Relaxed structures from a DFT study of interstitial Na in ZrO2 (Pca21)

They can include metastable forms and reference structures, such as a clean host or a free molecule. Learned potentials proposed many of the starting structures, and made any amorphous part.

A periodic cell (NaO64Zr32, charge +1), relaxed in r2SCAN:
97
Lattice="10.5722 0 0 5.2861 -10.1442 0 5.2861 0 -10.1948" pbc="T T T"
Zr 16.214 -8.979 -10.193
Zr 10.693 -8.918 -10.172
Zr 18.671 -6.215 -10.19
Zr 10.732 -3.853 -10.179
Zr 13.428 -1.2 -10.18
Zr 8.116 -1.286 -10.138
Na 13.601 -8.729 -9.95
O 14.827 -10.018 -8.904
O 20.015 -9.967 -8.884
O 12.003 -5.216 -8.906
O 17.285 -5.232 -8.902
O 9.363 -4.872 -8.905
O 14.647 -4.862 -8.916
O 12.127 -0.145 -8.901
O 6.875 -0.048 -8.895
O 11.307 -7.908 -8.365
O 16.627 -7.922 -8.391
O 8.668 -7.26 -8.396
O 13.883 -7.256 -8.396
O 6.068 -2.81 -8.428
O 11.33 -2.849 -8.385
O 8.687 -2.229 -8.367
O 13.977 -2.192 -8.352
Zr 15.685 -6.267 -7.673
Zr 18.396 -8.929 -7.609
Zr 10.418 -6.24 -7.639
Zr 7.775 -3.903 -7.628
Zr 13.07 -3.862 -7.624
Zr 5.174 -1.174 -7.622
Zr 10.458 -1.196 -7.618
Zr 13.055 -8.869 -7.399
O 6.485 -5.267 -6.361
O 11.799 -5.256 -6.35
O 14.449 -4.881 -6.357
O 11.799 -0.181 -6.359
O 9.147 -9.964 -6.338
O 14.423 -10.004 -6.331
O 9.142 -4.886 -6.348
O 6.483 -0.143 -6.323
O 15.062 -7.339 -5.928
O 7.201 -7.94 -5.826
O 9.842 -7.276 -5.848
O 7.21 -2.873 -5.836
O 12.503 -2.882 -5.818
O 4.586 -2.197 -5.838
O 9.861 -2.211 -5.805
O 12.452 -7.921 -5.703
Zr 16.013 -8.967 -5.12
Zr 8.089 -6.249 -5.088
Zr 13.403 -6.208 -5.066
Zr 5.452 -3.89 -5.088
Zr 10.729 -3.896 -5.072
Zr 8.092 -1.211 -5.059
Zr 13.386 -1.203 -5.099
Zr 10.679 -8.949 -5.043
O 9.333 -9.968 -3.802
O 14.653 -9.953 -3.802
O 12.006 -5.268 -3.797
O 6.73 -5.247 -3.804
O 9.365 -4.898 -3.8
O 14.671 -4.908 -3.805
O 6.707 -0.181 -3.806
O 11.993 -0.203 -3.82
O 5.994 -7.937 -3.37
O 8.671 -7.286 -3.311
O 13.956 -7.263 -3.282
O 11.295 -2.876 -3.261
O 6.019 -2.848 -3.289
O 3.38 -2.216 -3.295
O 8.668 -2.173 -3.257
O 11.273 -7.975 -3.21
Zr 7.735 -8.954 -2.611
Zr 13.087 -8.964 -2.574
Zr 7.765 -3.852 -2.564
Zr 13.066 -3.896 -2.559
Zr 5.166 -6.282 -2.513
Zr 10.408 -6.28 -2.514
Zr 5.12 -1.168 -2.54
Zr 10.447 -1.163 -2.53
O 9.121 -9.968 -1.266
O 11.788 -5.265 -1.251
O 6.491 -5.161 -1.272
O 3.861 -4.868 -1.262
O 9.164 -4.843 -1.279
O 6.556 -0.216 -1.268
O 14.447 -9.934 -1.246
O 1.222 -0.108 -1.235
O 7.069 -7.713 -0.939
O 12.549 -7.928 -0.752
O 1.947 -2.89 -0.752
O 9.812 -7.293 -0.67
O 4.548 -7.238 -0.723
O 7.253 -2.87 -0.71
O 4.592 -2.185 -0.739
O 9.907 -2.171 -0.719
Zr 8.06 -6.079 -0.038
Zr 10.754 -3.877 0.001

A periodic cell (NaO64Zr32, charge -1), relaxed in r2SCAN:
97
Lattice="10.5722 0 0 5.2861 -10.1442 0 5.2861 0 -10.1948" pbc="T T T"
Zr 13.442 -1.155 -10.161
Zr 7.998 -1.248 -10.118
O 19.793 -9.781 -9.048
O 9.348 -4.856 -8.956
O 14.668 -4.832 -8.961
O 12.061 -10.113 -8.935
O 14.67 -9.953 -8.895
O 17.263 -5.253 -8.947
O 12.042 -5.168 -8.95
O 11.96 -0.247 -8.91
O 6.258 -2.665 -8.784
O 11.432 -7.685 -8.61
O 16.58 -7.94 -8.399
O 13.997 -7.224 -8.422
O 11.326 -2.881 -8.365
O 8.673 -7.247 -8.321
O 8.682 -2.197 -8.347
O 14.057 -2.184 -8.329
Zr 18.236 -8.998 -7.669
Zr 13.171 -8.899 -7.674
Zr 15.724 -6.175 -7.676
Zr 10.438 -6.133 -7.711
Zr 7.682 -3.898 -7.66
Zr 13.105 -3.868 -7.662
Zr 10.408 -1.212 -7.655
Na 10.376 -9.002 -7.504
Zr 5.28 -1.717 -7.259
O 14.429 -9.948 -6.378
O 6.628 -5.401 -6.356
O 11.802 -5.251 -6.398
O 14.404 -4.962 -6.365
O 9.174 -4.859 -6.385
O 11.733 -0.185 -6.361
O 9.067 -10.087 -6.346
O 6.47 -0.138 -6.33
O 7.112 -2.728 -5.981
O 12.5 -7.959 -5.856
O 9.918 -7.34 -5.914
O 15.148 -7.285 -5.872
O 7.237 -8.009 -5.802
O 12.501 -2.882 -5.844
O 9.839 -2.188 -5.815
O 4.512 -2.211 -5.451
Zr 5.466 -3.985 -5.167
Zr 16.013 -8.937 -5.098
Zr 8.15 -6.299 -5.143
Zr 13.361 -6.295 -5.111
Zr 10.731 -3.89 -5.132
Zr 13.319 -1.191 -5.055
Zr 8.081 -1.133 -5.126
Zr 10.728 -8.974 -4.932
O 11.971 -5.299 -3.853
O 9.346 -9.983 -3.759
O 14.631 -9.965 -3.843
O 6.744 -5.29 -3.835
O 9.355 -4.908 -3.844
O 14.629 -4.917 -3.84
O 6.713 -0.203 -3.779
O 11.967 -0.191 -3.805
O 8.709 -7.34 -3.356
O 8.624 -2.219 -3.35
O 5.999 -7.96 -3.282
O 13.937 -7.299 -3.305
O 11.271 -2.911 -3.324
O 11.321 -7.956 -3.241
O 5.992 -2.927 -3.243
O 3.294 -2.169 -3.171
Zr 7.777 -8.992 -2.552
Zr 5.131 -6.252 -2.571
Zr 10.392 -6.245 -2.559
Zr 7.755 -3.879 -2.561
Zr 13.071 -3.927 -2.601
Zr 10.395 -1.219 -2.601
Zr 13.079 -8.978 -2.523
Zr 5.097 -1.258 -2.509
O 14.45 -10.007 -1.33
O 6.492 -5.258 -1.277
O 11.803 -5.294 -1.301
O 3.861 -4.904 -1.288
O 9.129 -4.928 -1.307
O 1.193 -0.228 -1.281
O 6.5 -0.19 -1.258
O 9.101 -9.982 -1.223
O 12.524 -2.9 -0.867
O 7.219 -7.919 -0.848
O 4.549 -7.283 -0.785
O 9.853 -7.286 -0.761
O 9.819 -2.238 -0.826
O 12.516 -7.974 -0.711
O 7.226 -2.863 -0.721
O 4.564 -2.177 -0.673
Zr 5.473 -8.97 -0.092
Zr 10.769 -3.877 -0.097
Zr 10.71 -8.984 -0.023
Zr 8.067 -6.267 -0.014
Zr 13.396 -6.285 0
Zr 5.47 -3.86 -0.023

A periodic cell (NaO64Zr32, atomic moments summing to 0.7 μB), relaxed in r2SCAN:
97
Lattice="10.5722 0 0 5.2861 -10.1442 0 5.2861 0 -10.1948" pbc="T T T"
Zr 13.355 -6.293 -10.193
Zr 8.05 -1.192 -10.187
Zr 13.445 -1.172 -10.161
O 19.838 -9.85 -9.008
O 14.658 -9.953 -8.911
O 17.311 -5.3 -8.94
O 12.044 -5.176 -8.948
O 9.369 -4.862 -8.949
O 14.68 -4.875 -8.932
O 11.957 -0.253 -8.921
O 6.744 -0.071 -8.91
O 11.454 -7.711 -8.614
O 6.114 -2.887 -8.591
O 16.576 -7.957 -8.411
O 13.996 -7.253 -8.409
O 11.301 -2.883 -8.375
O 8.653 -2.196 -8.4
O 8.707 -7.279 -8.326
O 14.019 -2.192 -8.333
Zr 18.226 -9.018 -7.677
Zr 13.137 -8.924 -7.669
Zr 15.729 -6.235 -7.678
Zr 10.461 -6.135 -7.708
Zr 7.776 -3.91 -7.715
Zr 13.092 -3.867 -7.661
Zr 10.394 -1.212 -7.662
Na 10.314 -8.909 -7.466
Zr 5.249 -1.59 -7.286
O 14.403 -9.959 -6.375
O 6.569 -5.268 -6.401
O 11.803 -5.238 -6.39
O 9.162 -4.866 -6.388
O 14.437 -4.906 -6.373
O 11.709 -0.175 -6.367
O 9.032 -10.064 -6.343
O 6.441 -0.079 -6.319
O 7.043 -2.694 -6.063
O 12.504 -7.924 -5.854
O 9.919 -7.305 -5.898
O 15.154 -7.264 -5.87
O 7.206 -7.962 -5.848
O 12.476 -2.869 -5.85
O 9.8 -2.214 -5.844
O 4.499 -2.195 -5.5
Zr 8.127 -6.287 -5.157
Zr 15.997 -8.935 -5.1
Zr 13.376 -6.264 -5.115
Zr 5.461 -3.954 -5.112
Zr 10.734 -3.883 -5.117
Zr 13.308 -1.192 -5.056
Zr 8.065 -1.15 -5.129
Zr 10.727 -8.923 -4.9
O 9.349 -9.985 -3.771
O 14.633 -9.971 -3.841
O 6.743 -5.28 -3.85
O 11.984 -5.284 -3.842
O 9.354 -4.901 -3.838
O 14.638 -4.902 -3.821
O 6.721 -0.19 -3.785
O 11.965 -0.176 -3.813
O 8.723 -7.341 -3.393
O 8.631 -2.224 -3.361
O 6.017 -7.948 -3.301
O 13.947 -7.297 -3.314
O 6.017 -2.912 -3.27
O 11.282 -2.9 -3.314
O 11.333 -7.95 -3.208
O 3.303 -2.172 -3.171
Zr 7.78 -8.975 -2.573
Zr 5.132 -6.261 -2.564
Zr 10.399 -6.232 -2.552
Zr 7.776 -3.891 -2.554
Zr 13.07 -3.917 -2.561
Zr 10.397 -1.218 -2.593
Zr 13.099 -8.98 -2.525
Zr 5.119 -1.242 -2.53
O 9.135 -9.968 -1.251
O 14.467 -10.006 -1.315
O 6.5 -5.266 -1.285
O 11.806 -5.298 -1.29
O 3.87 -4.912 -1.273
O 9.13 -4.937 -1.291
O 1.221 -0.23 -1.291
O 6.519 -0.201 -1.268
O 7.23 -7.944 -0.843
O 4.567 -7.306 -0.789
O 9.856 -7.288 -0.763
O 1.953 -2.902 -0.78
O 9.838 -2.246 -0.812
O 12.53 -7.993 -0.702
O 7.236 -2.873 -0.73
O 4.582 -2.177 -0.702
Zr 5.477 -9 -0.079
Zr 10.756 -3.905 -0.061
Zr 10.723 -8.988 -0.038
Zr 13.407 -6.308 -0.001
Zr 5.485 -3.86 -0.037

A periodic cell (NaO64Zr32, atomic moments summing to 0.7 μB), relaxed in r2SCAN:
97
Lattice="10.5722 0 0 5.2861 -10.1442 0 5.2861 0 -10.1948" pbc="T T T"
Zr 10.716 -8.975 -10.171
Zr 8.099 -1.128 -10.17
Zr 15.929 -3.926 -10.105
O 14.661 -9.983 -8.92
O 19.912 -9.974 -8.913
O 11.968 -5.297 -8.943
O 17.235 -5.322 -8.895
O 9.331 -4.875 -8.929
O 14.576 -4.927 -8.887
O 6.682 -0.214 -8.886
O 12.008 -0.19 -8.916
O 11.261 -2.876 -8.489
O 11.28 -7.965 -8.351
O 16.571 -7.96 -8.372
O 8.647 -7.251 -8.375
O 13.931 -7.309 -8.395
O 13.929 -2.219 -8.41
O 8.659 -2.166 -8.298
O 5.894 -2.993 -8.167
Zr 13.056 -8.989 -7.656
Zr 18.332 -8.934 -7.676
Zr 10.416 -6.243 -7.655
Zr 7.765 -3.892 -7.694
Zr 13.004 -3.904 -7.699
Zr 15.678 -6.274 -7.631
Zr 5.113 -1.214 -7.62
Zr 10.441 -1.224 -7.617
O 14.434 -9.96 -6.366
O 9.174 -9.923 -6.394
O 6.538 -5.313 -6.363
O 11.762 -5.184 -6.391
O 9.148 -4.867 -6.364
O 14.377 -4.894 -6.352
O 11.786 -0.113 -6.38
O 6.504 -0.213 -6.346
O 12.379 -2.687 -6.022
O 15.161 -7.295 -5.851
O 7.262 -7.962 -5.81
O 12.528 -7.981 -5.845
O 9.912 -7.241 -5.823
O 7.286 -2.895 -5.819
O 4.528 -2.224 -5.781
O 9.875 -2.163 -5.775
Zr 13.367 -1.039 -5.151
Zr 16.024 -8.951 -5.094
Zr 10.757 -8.944 -5.108
Zr 8.135 -6.279 -5.092
Zr 5.606 -3.917 -5.122
Zr 10.701 -3.892 -5.079
Zr 8.11 -1.176 -5.101
Zr 13.396 -6.362 -5.027
Na 13.505 -3.721 -4.687
O 12.047 -5.255 -3.866
O 14.872 -5.045 -3.883
O 14.654 -9.96 -3.817
O 9.367 -9.91 -3.844
O 6.844 -5.234 -3.814
O 9.419 -4.877 -3.796
O 6.717 -0.186 -3.816
O 12.011 -0.166 -3.813
O 3.382 -2.125 -3.385
O 6.052 -7.943 -3.298
O 11.335 -7.933 -3.299
O 8.7 -7.256 -3.253
O 13.97 -7.334 -3.27
O 6.047 -2.872 -3.303
O 8.685 -2.197 -3.28
O 11.381 -2.863 -3.195
Zr 10.514 -6.205 -2.554
Zr 5.122 -1.181 -2.609
Zr 13.06 -8.999 -2.536
Zr 7.8 -8.941 -2.544
Zr 5.173 -6.283 -2.542
Zr 7.816 -3.878 -2.539
Zr 10.437 -1.185 -2.546
Zr 13.136 -3.473 -2.012
O 14.429 -9.974 -1.261
O 9.2 -9.946 -1.287
O 6.539 -5.285 -1.283
O 3.886 -4.947 -1.272
O 9.156 -4.896 -1.254
O 6.491 -0.225 -1.264
O 11.807 -5.168 -1.234
O 1.21 -0.175 -1.249
O 4.402 -2.379 -0.923
O 7.232 -7.979 -0.718
O 12.504 -7.96 -0.739
O 4.578 -7.288 -0.706
O 9.903 -7.249 -0.722
O 7.188 -2.882 -0.744
O 9.871 -2.211 -0.722
O 1.88 -2.951 -0.202
Zr 10.737 -8.968 -0.007
Zr 8.11 -6.296 -0.02
Zr 13.362 -6.267 -0.006
Zr 5.457 -3.941 -0.048
Zr 8.091 -1.195 -0.003

A periodic cell (NaO128Zr64, charge +1), relaxed in r2SCAN:
193
Lattice="0 10.1442 10.1948 0 10.1442 -10.1948 -10.5722 10.1442 0" pbc="T T T"
O -1.186 10.318 -8.905
O -3.859 15.031 -8.91
O -6.495 15.405 -8.918
O -1.927 13.017 -8.384
O -7.191 18.067 -8.365
Zr -0.144 8.956 -7.639
Zr -2.802 11.335 -7.639
Zr -5.441 14.031 -7.65
Zr -8.086 16.379 -7.642
O -1.435 10.328 -6.356
O -4.063 15.031 -6.365
O -6.711 15.397 -6.365
O -9.382 20.126 -6.336
O -0.706 7.949 -5.839
O -3.353 12.332 -5.816
O -5.989 13.023 -5.833
O -0.717 13.022 -5.835
O -8.643 17.41 -5.835
O -3.353 17.414 -5.828
O -5.996 18.079 -5.806
O -8.679 22.497 -5.738
Zr -2.489 8.946 -5.105
Zr -5.127 11.327 -5.104
Zr -7.762 14.024 -5.101
Zr -2.482 14.037 -5.102
Zr -10.417 16.391 -5.099
Zr -5.121 16.387 -5.089
Zr -7.767 19.077 -5.071
Zr -10.46 21.482 -5.057
O -1.188 5.241 -3.807
O -3.865 9.951 -3.826
O -6.514 10.328 -3.831
O -1.229 10.317 -3.813
O -9.131 15.031 -3.815
O -3.86 15.015 -3.811
O -6.496 15.396 -3.813
O -1.221 15.401 -3.815
O -9.147 20.108 -3.81
O -3.852 20.103 -3.812
O -6.494 20.48 -3.808
O -9.147 25.171 -3.82
O -1.915 7.946 -3.283
O -4.572 12.32 -3.258
O -7.197 13.012 -3.305
O -1.921 13.01 -3.293
O -9.845 17.43 -3.301
O -4.569 17.407 -3.268
O -7.208 18.111 -3.266
O -1.925 18.099 -3.263
O -7.211 23.177 -3.287
O -9.88 22.466 -3.235
Zr -2.791 6.257 -2.554
Zr -5.462 8.958 -2.561
Zr -0.143 8.971 -2.551
Zr -8.123 11.329 -2.631
Zr -2.786 11.313 -2.58
Zr -8.099 16.428 -2.573
Zr -2.806 16.398 -2.559
Zr -8.08 21.478 -2.553
Zr -0.131 3.862 -2.532
Zr -5.447 14.009 -2.543
Zr -0.16 14.033 -2.544
Zr -5.43 19.116 -2.544
O -1.427 5.267 -1.264
O -4.03 9.928 -1.279
O -6.736 10.314 -1.274
O -1.409 10.346 -1.272
O -4.072 15.02 -1.264
O -9.377 15.128 -1.281
O -6.7 15.434 -1.289
O -1.424 15.414 -1.267
O -9.341 20.109 -1.269
O -4.06 20.102 -1.265
O -6.701 20.485 -1.269
O -9.353 25.177 -1.273
O -8.806 12.576 -0.953
O -3.319 12.348 -0.756
O -8.64 27.541 -0.754
O -0.763 2.883 -0.735
O -3.332 7.255 -0.722
O -5.986 7.935 -0.738
O -0.689 7.974 -0.737
O -6.049 12.982 -0.686
O -0.7 13.048 -0.715
O -8.624 17.427 -0.723
O -3.335 17.403 -0.723
O -5.975 18.111 -0.717
O -0.692 18.11 -0.716
O -8.625 22.484 -0.726
O -3.365 22.49 -0.737
O -5.992 23.177 -0.729
Zr -7.805 14.202 -0.051
Zr -2.495 3.9 -0.01
Zr -5.106 6.245 -0.005
Zr -7.744 8.841 0.036
Zr -2.447 8.949 -0.007
Zr -4.954 11.306 -0.003
Zr -10.473 11.354 0.003
Zr -2.468 14.056 0.003
Zr -10.431 16.434 0.008
Zr -5.1 16.422 -0.004
Zr -7.756 19.115 -0.005
Zr -2.474 19.099 0.006
Zr -10.399 21.482 -0.007
Zr -5.115 21.478 -0.005
Zr -7.762 24.182 -0.007
Zr -10.414 26.54 -0.01
Na -7.576 11.547 0.236
O -1.219 5.259 1.282
O -3.764 9.979 1.287
O -9.028 10.059 1.29
O -6.347 10.267 1.295
O -1.177 10.334 1.286
O -3.855 15.041 1.278
O -9.151 15.064 1.274
O -6.509 15.416 1.264
O -1.208 15.416 1.281
O -9.127 20.11 1.274
O -3.839 20.11 1.282
O -6.486 20.482 1.278
O -9.146 25.186 1.277
O -4.548 7.272 1.803
O -1.902 7.939 1.809
O -9.854 12.362 1.811
O -4.531 12.354 1.802
O -7.263 13.018 1.806
O -1.92 13.034 1.807
O -9.85 17.418 1.831
O -4.561 17.415 1.819
O -7.213 18.107 1.832
O -1.92 18.095 1.831
O -9.848 22.486 1.819
O -4.57 22.481 1.826
O -7.212 23.178 1.816
O -9.82 27.599 1.779
Zr -0.168 3.895 2.544
Zr -2.796 6.257 2.547
Zr -0.146 8.966 2.546
Zr -5.455 14.027 2.521
Zr -0.156 14.027 2.541
Zr -2.799 16.397 2.55
Zr -5.44 19.114 2.54
Zr -8.076 21.477 2.539
Zr -5.401 8.941 2.573
Zr -2.761 11.35 2.57
Zr -8.086 16.425 2.56
Zr -8.094 11.379 2.767
O -1.423 5.263 3.832
O -4.061 9.971 3.836
O -1.421 10.316 3.834
O -9.347 15.023 3.827
O -4.08 15.013 3.824
O -6.696 15.404 3.819
O -1.424 15.402 3.835
O -9.338 20.093 3.82
O -4.069 20.1 3.827
O -6.701 20.476 3.822
O -9.357 25.173 3.828
O -6.715 10.295 3.862
O -6.048 12.974 4.305
O -0.728 13.004 4.333
O -0.703 7.951 4.377
O -3.359 12.341 4.383
O -8.633 17.394 4.385
O -3.349 17.396 4.369
O -5.99 18.093 4.363
O -8.634 22.475 4.357
Zr -2.472 8.95 5.11
Zr -5.115 11.327 5.107
Zr -2.474 14.034 5.102
Zr -7.749 14.08 5.108
Zr -10.418 16.4 5.099
Zr -5.109 16.402 5.091
Zr -7.754 19.099 5.078
Zr -10.417 21.463 5.063
O -1.209 10.33 6.385
O -3.85 15.035 6.377
O -6.498 15.399 6.365
O -9.155 20.08 6.365
O -9.868 22.485 6.824
O -4.57 12.344 6.908
O -1.919 13.026 6.921
O -9.865 17.405 6.929
O -4.572 17.412 6.92
O -7.214 18.089 6.908
Zr -2.798 11.336 7.644
Zr -5.441 14.031 7.648
Zr -8.09 16.393 7.626
Zr -0.151 8.965 7.658
O -1.436 10.338 8.938
O -4.066 15.03 8.924
O -6.709 15.407 8.916
O -9.36 20.176 8.946

A periodic cell (NaO128Zr64, charge -1), relaxed in r2SCAN:
193
Lattice="0 10.1442 10.1948 0 10.1442 -10.1948 -10.5722 10.1442 0" pbc="T T T"
O -1.353 10.502 -9.036
O -3.858 15.017 -8.905
O -6.516 15.399 -8.925
O -1.903 13.03 -8.3
O -7.154 18.096 -8.321
Zr -2.903 11.283 -7.654
Zr -5.448 14.058 -7.653
Zr -8.161 16.389 -7.637
Na -0.194 11.274 -7.499
Zr -0.019 8.438 -7.24
O -4.052 15.023 -6.364
O -6.679 15.442 -6.364
O -1.523 10.216 -6.33
O -9.374 20.162 -6.318
O -0.667 12.95 -5.878
O -8.729 17.553 -5.941
O -3.366 12.328 -5.811
O -5.982 13.034 -5.847
O -3.359 17.412 -5.831
O -5.991 18.114 -5.78
O -8.634 22.497 -5.835
O -0.746 7.987 -5.378
Zr -5.148 11.346 -5.071
Zr -7.734 14.026 -5.099
Zr -2.466 14.012 -5.118
Zr -10.406 16.326 -5.13
Zr -5.116 16.396 -5.1
Zr -7.758 19.151 -5.094
Zr -2.549 8.971 -5.015
Zr -10.405 21.475 -4.915
O -1.245 5.256 -3.795
O -3.894 9.988 -3.775
O -6.504 10.318 -3.799
O -9.127 15.017 -3.81
O -3.836 15.026 -3.82
O -6.49 15.399 -3.81
O -1.213 15.396 -3.832
O -9.129 20.104 -3.766
O -3.855 20.089 -3.813
O -6.49 20.482 -3.802
O -9.151 25.145 -3.841
O -1.237 10.343 -3.749
O -4.561 12.357 -3.259
O -7.184 12.996 -3.293
O -1.893 12.995 -3.314
O -4.575 17.395 -3.255
O -7.215 18.092 -3.288
O -1.932 18.084 -3.314
O -7.21 23.161 -3.28
O -9.846 17.381 -3.221
O -9.829 22.484 -3.212
O -2.014 8.013 -3.086
Zr -0.159 3.891 -2.551
Zr -8.075 11.308 -2.558
Zr -0.169 14.062 -2.555
Zr -2.807 6.245 -2.521
Zr -0.17 8.912 -2.529
Zr -5.48 8.95 -2.504
Zr -2.81 11.337 -2.516
Zr -5.448 14.038 -2.535
Zr -8.089 16.402 -2.544
Zr -2.8 16.414 -2.545
Zr -5.437 19.092 -2.548
Zr -8.057 21.476 -2.509
O -9.365 15.036 -1.26
O -4.068 15.04 -1.262
O -6.724 15.39 -1.254
O -1.42 15.39 -1.296
O -9.358 20.107 -1.251
O -4.053 20.099 -1.263
O -6.697 20.465 -1.26
O -9.333 25.162 -1.291
O -1.427 5.26 -1.245
O -4.083 9.963 -1.245
O -6.755 10.302 -1.227
O -1.431 10.351 -1.232
O -8.614 27.563 -0.883
O -0.732 2.88 -0.754
O -8.637 12.374 -0.835
O -0.736 18.075 -0.798
O -3.36 7.249 -0.678
O -6.014 7.944 -0.692
O -0.689 7.982 -0.672
O -3.352 12.351 -0.716
O -5.999 13.018 -0.723
O -0.702 13.033 -0.736
O -8.628 17.421 -0.718
O -3.337 17.417 -0.699
O -5.997 18.099 -0.724
O -8.618 22.469 -0.692
O -3.355 22.473 -0.721
O -6.004 23.153 -0.733
Zr -10.382 11.329 -0.087
Zr -10.367 26.568 -0.072
Zr -2.47 3.861 0.023
Zr -5.129 6.253 0.005
Zr -2.483 8.964 0.003
Zr -5.137 11.323 0.011
Zr -7.791 14.022 0.007
Zr -2.466 14.043 0
Zr -10.391 16.423 -0.005
Zr -5.104 16.419 0.004
Zr -7.778 19.12 0.004
Zr -2.404 19.136 0.036
Zr -10.413 21.481 0.01
Zr -5.124 21.458 -0.012
Zr -7.761 24.183 0.001
Zr -7.851 8.897 0.108
O -1.212 5.29 1.275
O -3.839 9.958 1.292
O -9.069 10.192 1.27
O -6.449 10.323 1.317
O -1.213 10.343 1.29
O -3.835 15.032 1.286
O -9.102 15.135 1.267
O -6.471 15.425 1.288
O -1.199 15.447 1.253
O -3.91 20.047 1.291
O -9.147 20.115 1.288
O -6.516 20.498 1.282
O -9.179 25.192 1.266
O -9.579 27.784 1.437
O -9.708 12.608 1.608
O -4.564 7.241 1.838
O -1.94 7.965 1.841
O -4.554 12.346 1.824
O -7.146 13.048 1.798
O -1.915 13.043 1.813
O -9.857 17.43 1.839
O -4.546 17.407 1.844
O -7.214 18.117 1.815
O -9.861 22.498 1.841
O -4.582 22.482 1.805
O -7.22 23.192 1.835
O -1.804 18.094 1.889
Zr -0.133 3.992 2.514
Zr -2.805 6.261 2.548
Zr -0.16 8.973 2.545
Zr -2.79 11.341 2.539
Zr -5.406 14.063 2.54
Zr -0.157 14.083 2.546
Zr -5.462 19.106 2.545
Zr -5.415 8.939 2.565
Zr -7.966 11.381 2.552
Zr -8.058 16.427 2.555
Zr -2.773 16.407 2.551
Zr -8.098 21.489 2.556
O -1.415 5.258 3.834
O -4.05 9.964 3.839
O -6.678 10.341 3.842
O -1.422 10.34 3.821
O -9.337 15.046 3.816
O -4.065 15.039 3.841
O -6.698 15.398 3.828
O -9.358 20.096 3.826
O -6.724 20.477 3.836
O -9.251 25.062 3.85
O -1.461 15.338 3.854
O -4.136 20.119 3.851
O -0.709 7.955 4.366
O -3.348 12.332 4.37
O -5.989 13.01 4.35
O -0.7 13.025 4.382
O -8.633 17.41 4.376
O -3.337 17.41 4.383
O -6.002 18.081 4.35
O -8.606 22.441 4.408
Zr -2.473 8.971 5.077
Zr -5.106 11.329 5.101
Zr -7.754 14.024 5.081
Zr -2.493 14.015 5.125
Zr -10.409 16.406 5.086
Zr -5.114 16.407 5.099
Zr -7.765 19.109 5.089
Zr -10.403 21.484 5.09
O -1.218 10.323 6.351
O -3.875 15.026 6.39
O -6.491 15.387 6.364
O -9.144 20.082 6.375
O -4.568 12.333 6.92
O -1.931 13.012 6.929
O -9.864 17.383 6.886
O -4.586 17.412 6.93
O -7.2 18.077 6.879
O -9.869 22.467 6.922
Zr -0.157 8.95 7.604
Zr -2.798 11.313 7.642
Zr -5.44 14.032 7.642
Zr -8.071 16.384 7.59
O -1.406 10.302 8.864
O -4.067 15.017 8.939
O -6.703 15.391 8.911
O -9.372 20.076 8.918
